Relaxed structures: TiMoSe4

In a sheet of TiMoSe4, a fraction x of the Se atoms was replaced by Te. Every composition used one cell of 12 atoms with 8 of these sites, and the atoms and the in-plane lattice relaxed.

A sheet of TiMoSe4, relaxed in PBE (VASP):
12
Lattice="3.3737 5.9358 0 -6.7473 0 0 0 0 16.3199" pbc="T T F"
Se -5.061 1.029 6.516
Se -1.687 1.029 6.516
Se -3.374 3.972 6.504
Se 0 3.972 6.504
Mo -3.374 1.997 8.16
Mo 0 1.997 8.16
Ti -1.687 4.933 8.16
Ti 1.687 4.933 8.16
Se -5.061 1.029 9.804
Se -1.687 1.029 9.804
Se -3.374 3.972 9.816
Se 0 3.972 9.816

A sheet of Ti2Mo2TeSe7, relaxed in PBE (VASP):
12
Lattice="3.3831 5.9935 0 -6.7661 0 0 0 0 16.3799" pbc="T T F"
Se -5.079 1.049 6.52
Se -1.687 1.049 6.52
Se -3.383 4.008 6.522
Se 0 4.005 6.571
Ti -1.698 5.018 8.132
Ti 1.698 5.018 8.132
Mo -3.383 2.002 8.174
Mo 0 1.98 8.186
Se -5.066 1.031 9.813
Se -1.7 1.031 9.813
Se -3.383 3.992 9.793
Te 0 4.009 10.104

A sheet of TiMoTe2Se2, relaxed in PBE (VASP):
12
Lattice="3.5512 6.0841 0 -6.9632 -0.079 0 0 0 16.4929" pbc="T T F"
Te -3.438 4.014 6.288
Te -1.698 1.051 6.367
Se -5.209 0.98 6.677
Se 0.045 4.046 6.666
Mo -3.453 2.006 8.241
Ti -1.715 4.966 8.209
Mo 0.028 2.045 8.251
Ti 1.767 5.006 8.284
Se -1.728 1.02 9.815
Se -3.436 4.007 9.827
Te -5.18 1.011 10.126
Te 0.043 4.054 10.205

A sheet of TiMoTe3Se, relaxed in PBE (VASP):
12
Lattice="3.3087 6.3435 0 -6.6174 0 0 0 0 16.5683" pbc="T T F"
Te -4.963 1.074 6.369
Te -3.306 4.197 6.389
Te -0.002 4.197 6.389
Se -1.654 1.077 6.648
Mo -3.309 2.074 8.284
Mo 0 2.074 8.284
Ti -1.654 5.474 8.296
Ti 1.654 5.474 8.272
Se -4.963 1.077 9.92
Te -1.654 1.074 10.199
Te -3.311 4.197 10.179
Te 0.002 4.197 10.179

A sheet of TiMoTe4, relaxed in PBE (VASP):
12
Lattice="3.6045 6.3254 0 -7.2089 0 0 0 0 16.6436" pbc="T T F"
Te -5.407 1.102 6.511
Te -1.802 1.102 6.511
Te -3.604 4.224 6.51
Te 0 4.224 6.51
Mo -3.604 2.096 8.322
Mo 0 2.096 8.322
Ti -1.802 5.294 8.322
Ti 1.802 5.294 8.322
Te -5.407 1.102 10.132
Te -1.802 1.102 10.132
Te -3.604 4.224 10.133
Te 0 4.224 10.133
